Relaxed structures: InTe

In InTe, one In atom in 16 was replaced by Be, Er or Lu. All runs used one cell of 32 atoms, in which the atoms and the lattice relaxed.

InTe (Fm-3m), relaxed in optB88-vdW (CP2K):
{"group": "Fm-3m", "cell": {"a": 6.339}, "sites": [["In", "4a", 0, 0, 0], ["Te", "4b", 0, 0, 0.5]]}

Be substituting for In in InTe (Fm-3m), 1 in 16, relaxed in r2SCAN (our DFT code):
{"group": "R3m", "cell": {"a": 17.527, "c": 10.881}, "sites": [["Be", "3a", 0, 0, 0.1118], ["In", "9b", 0.0831, 0.1663, 0.6617], ["In", "9b", 0.17, 0.085, 0.3336], ["In", "9b", 0.1707, 0.3415, 0.3397], ["In", "18c", 0.0863, 0.4182, 0.6609], ["Te", "3a", 0, 0, 0.4939], ["Te", "9b", 0.0007, 0.5004, 0.4958], ["Te", "9b", 0.0776, 0.1551, 0.155], ["Te", "9b", 0.1637, 0.0818, 0.8286], ["Te", "18c", 0.0827, 0.4144, 0.1611]]}

Be substituting for In in InTe (Fm-3m), 1 in 16, relaxed in PBEsol (our DFT code):
{"group": "R3m", "cell": {"a": 17.311, "c": 10.725}, "sites": [["Be", "3a", 0, 0, 0.0951], ["In", "9b", 0.0832, 0.1664, 0.6619], ["In", "9b", 0.1688, 0.0844, 0.332], ["In", "9b", 0.1711, 0.3422, 0.341], ["In", "18c", 0.0859, 0.418, 0.6613], ["Te", "3a", 0, 0, 0.4941], ["Te", "9b", 0.0006, 0.5003, 0.496], ["Te", "9b", 0.0778, 0.1557, 0.1543], ["Te", "9b", 0.1607, 0.0803, 0.8326], ["Te", "18c", 0.0829, 0.4146, 0.1617]]}

Be substituting for In in InTe (Fm-3m), 1 in 16, relaxed in HSE06 (our DFT code):
{"group": "R3m", "cell": {"a": 17.481, "c": 10.849}, "sites": [["Be", "3a", 0, 0, 0.1112], ["In", "9b", 0.0832, 0.1663, 0.6615], ["In", "9b", 0.1698, 0.0849, 0.3333], ["In", "9b", 0.1709, 0.3419, 0.3405], ["In", "18c", 0.0863, 0.4182, 0.6609], ["Te", "3a", 0, 0, 0.4931], ["Te", "9b", 0.0007, 0.5004, 0.4958], ["Te", "9b", 0.0775, 0.1549, 0.1548], ["Te", "9b", 0.1631, 0.0816, 0.8293], ["Te", "18c", 0.0828, 0.4144, 0.1609]]}

Lu substituting for In in InTe (Fm-3m), 1 in 16, relaxed in r2SCAN (our DFT code):
{"group": "Im-3m", "cell": {"a": 12.502}, "sites": [["In", "6b", 0, 0, 0.5], ["In", "24h", 0, 0.2512, 0.2512], ["Lu", "2a", 0, 0, 0], ["Te", "8c", 0.25, 0.25, 0.25], ["Te", "12d", 0, 0.25, 0.5], ["Te", "12e", 0, 0, 0.2429]]}

Lu substituting for In in InTe (Fm-3m), 1 in 16, relaxed in PBEsol (our DFT code):
{"group": "Im-3m", "cell": {"a": 12.352}, "sites": [["In", "6b", 0, 0, 0.5], ["In", "24h", 0, 0.2511, 0.2511], ["Lu", "2a", 0, 0, 0], ["Te", "8c", 0.25, 0.25, 0.25], ["Te", "12d", 0, 0.25, 0.5], ["Te", "12e", 0, 0, 0.2436]]}

Lu substituting for In in InTe (Fm-3m), 1 in 16, relaxed in HSE06 (our DFT code):
{"group": "Im-3m", "cell": {"a": 12.476}, "sites": [["In", "6b", 0, 0, 0.5], ["In", "24h", 0, 0.2512, 0.2512], ["Lu", "2a", 0, 0, 0], ["Te", "8c", 0.25, 0.25, 0.25], ["Te", "12d", 0, 0.25, 0.5], ["Te", "12e", 0, 0, 0.2432]]}

Lu substituting for In in InTe (Fm-3m), 1 in 16, relaxed in optB88-vdW (CP2K):
{"group": "Im-3m", "cell": {"a": 12.712}, "sites": [["In", "6b", 0, 0, 0.5], ["In", "24h", 0, 0.2507, 0.2507], ["Lu", "2a", 0, 0, 0], ["Te", "8c", 0.25, 0.25, 0.25], ["Te", "12d", 0, 0.25, 0.5], ["Te", "12e", 0, 0, 0.2405]]}
